Relaxed structures: HfZr2PtAu2Al3

In HfZr2PtAu2Al3, a fraction x of the Zr atoms was replaced by Ti. Every composition used one cell of 9 atoms with 2 of these sites, and the atoms and the lattice relaxed.

HfZrTiPtAu2Al3 (Pm), relaxed in PBEsol (VASP):
{"group": "Pm", "cell": {"a": 6.629, "b": 4.028, "c": 6.67, "beta": 119.3}, "sites": [["Al", "1b", 0.0001, 0.5, 0.3467], ["Al", "1b", 0.246, 0.5, 0.8352], ["Al", "1b", 0.7512, 0.5, 0.5889], ["Au", "1b", 0.3366, 0.5, 0.2522], ["Au", "1b", 0.6695, 0.5, 0.9334], ["Hf", "1a", 0.0008, 0, 0.004], ["Pt", "1a", 0.9893, 0, 0.586], ["Ti", "1a", 0.5917, 0, 0.1837], ["Zr", "1a", 0.4148, 0, 0.5925]]}

HfTi2PtAu2Al3 (Amm2), relaxed in PBEsol (VASP):
{"group": "Amm2", "cell": {"a": 3.977, "b": 11.497, "c": 6.585}, "sites": [["Al", "2b", 0.5, 0, 0.6551], ["Al", "4e", 0.5, 0.1246, 0.2868], ["Au", "4e", 0.5, 0.1686, 0.9074], ["Hf", "2a", 0, 0, 0.9952], ["Pt", "2a", 0, 0, 0.4134], ["Ti", "4d", 0, 0.2053, 0.6127]]}
